Relaxed structures: PdCu

In PdCu, one Pd atom in 16 was replaced by Ag or Au. All runs used one cell of 32 atoms, in which the atoms and the lattice relaxed.

PdCu (Pm-3m), relaxed in vdW-DF2 (VASP):
{"group": "Pm-3m", "cell": {"a": 3.116}, "sites": [["Cu", "1b", 0.5, 0.5, 0.5], ["Pd", "1a", 0, 0, 0]]}

Ag substituting for Pd in PdCu (Pm-3m), 1 in 16, relaxed in r2SCAN (our DFT code):
{"group": "Fm-3m", "cell": {"a": 11.936}, "sites": [["Ag", "4a", 0, 0, 0], ["Cu", "32f", 0.125, 0.125, 0.375], ["Cu", "32f", 0.1263, 0.1263, 0.1263], ["Pd", "4b", 0, 0, 0.5], ["Pd", "8c", 0.25, 0.25, 0.25], ["Pd", "24d", 0, 0.25, 0.25], ["Pd", "24e", 0, 0, 0.2495]]}

Ag substituting for Pd in PdCu (Pm-3m), 1 in 16, relaxed in PBEsol (our DFT code):
{"group": "Fm-3m", "cell": {"a": 11.864}, "sites": [["Ag", "4a", 0, 0, 0], ["Cu", "32f", 0.125, 0.125, 0.375], ["Cu", "32f", 0.1261, 0.1261, 0.1261], ["Pd", "4b", 0, 0, 0.5], ["Pd", "8c", 0.25, 0.25, 0.25], ["Pd", "24d", 0, 0.25, 0.25], ["Pd", "24e", 0, 0, 0.2497]]}

Ag substituting for Pd in PdCu (Pm-3m), 1 in 16, relaxed in vdW-DF2 (VASP):
{"group": "Fm-3m", "cell": {"a": 12.483}, "sites": [["Ag", "4a", 0, 0, 0], ["Cu", "32f", 0.1249, 0.1249, 0.3751], ["Cu", "32f", 0.1266, 0.1266, 0.1266], ["Pd", "4b", 0, 0, 0.5], ["Pd", "8c", 0.25, 0.25, 0.25], ["Pd", "24d", 0, 0.25, 0.25], ["Pd", "24e", 0, 0, 0.2492]]}

Ag substituting for Pd in PdCu (Pm-3m), 1 in 16, relaxed in r2SCAN+SOC (our DFT code):
{"group": "Fm-3m", "cell": {"a": 11.936}, "sites": [["Ag", "4a", 0, 0, 0], ["Cu", "32f", 0.125, 0.125, 0.375], ["Cu", "32f", 0.1263, 0.1263, 0.1263], ["Pd", "4b", 0, 0, 0.5], ["Pd", "8c", 0.25, 0.25, 0.25], ["Pd", "24d", 0, 0.25, 0.25], ["Pd", "24e", 0, 0, 0.2495]]}

Ag substituting for Pd in PdCu (Pm-3m), 1 in 16, relaxed in HSE06 (our DFT code):
{"group": "Fm-3m", "cell": {"a": 12.02}, "sites": [["Ag", "4a", 0, 0, 0], ["Cu", "32f", 0.1249, 0.1249, 0.3751], ["Cu", "32f", 0.1264, 0.1264, 0.1264], ["Pd", "4b", 0, 0, 0.5], ["Pd", "8c", 0.25, 0.25, 0.25], ["Pd", "24d", 0, 0.25, 0.25], ["Pd", "24e", 0, 0, 0.2493]]}

Au substituting for Pd in PdCu (Pm-3m), 1 in 16, relaxed in r2SCAN (our DFT code):
{"group": "Fm-3m", "cell": {"a": 11.939}, "sites": [["Au", "4a", 0, 0, 0], ["Cu", "32f", 0.125, 0.125, 0.375], ["Cu", "32f", 0.1262, 0.1262, 0.1262], ["Pd", "4b", 0, 0, 0.5], ["Pd", "8c", 0.25, 0.25, 0.25], ["Pd", "24d", 0, 0.25, 0.25], ["Pd", "24e", 0, 0, 0.2502]]}

Au substituting for Pd in PdCu (Pm-3m), 1 in 16, relaxed in PBEsol (our DFT code):
{"group": "Fm-3m", "cell": {"a": 11.867}, "sites": [["Au", "4a", 0, 0, 0], ["Cu", "32f", 0.125, 0.125, 0.375], ["Cu", "32f", 0.1261, 0.1261, 0.1261], ["Pd", "4b", 0, 0, 0.5], ["Pd", "8c", 0.25, 0.25, 0.25], ["Pd", "24d", 0, 0.25, 0.25], ["Pd", "24e", 0, 0, 0.2502]]}

Au substituting for Pd in PdCu (Pm-3m), 1 in 16, relaxed in vdW-DF2 (VASP):
{"group": "Fm-3m", "cell": {"a": 12.488}, "sites": [["Au", "4a", 0, 0, 0], ["Cu", "32f", 0.125, 0.125, 0.375], ["Cu", "32f", 0.1265, 0.1265, 0.1265], ["Pd", "4b", 0, 0, 0.5], ["Pd", "8c", 0.25, 0.25, 0.25], ["Pd", "24d", 0, 0.25, 0.25], ["Pd", "24e", 0, 0, 0.2502]]}

Au substituting for Pd in PdCu (Pm-3m), 1 in 16, relaxed in r2SCAN+SOC (our DFT code):
{"group": "Fm-3m", "cell": {"a": 11.938}, "sites": [["Au", "4a", 0, 0, 0], ["Cu", "32f", 0.125, 0.125, 0.375], ["Cu", "32f", 0.1261, 0.1261, 0.1261], ["Pd", "4b", 0, 0, 0.5], ["Pd", "8c", 0.25, 0.25, 0.25], ["Pd", "24d", 0, 0.25, 0.25], ["Pd", "24e", 0, 0, 0.2501]]}

Au substituting for Pd in PdCu (Pm-3m), 1 in 16, relaxed in HSE06 (our DFT code):
{"group": "Fm-3m", "cell": {"a": 12.019}, "sites": [["Au", "4a", 0, 0, 0], ["Cu", "32f", 0.1249, 0.1249, 0.3751], ["Cu", "32f", 0.1262, 0.1262, 0.1262], ["Pd", "4b", 0, 0, 0.5], ["Pd", "8c", 0.25, 0.25, 0.25], ["Pd", "24d", 0, 0.25, 0.25], ["Pd", "24e", 0, 0, 0.2497]]}
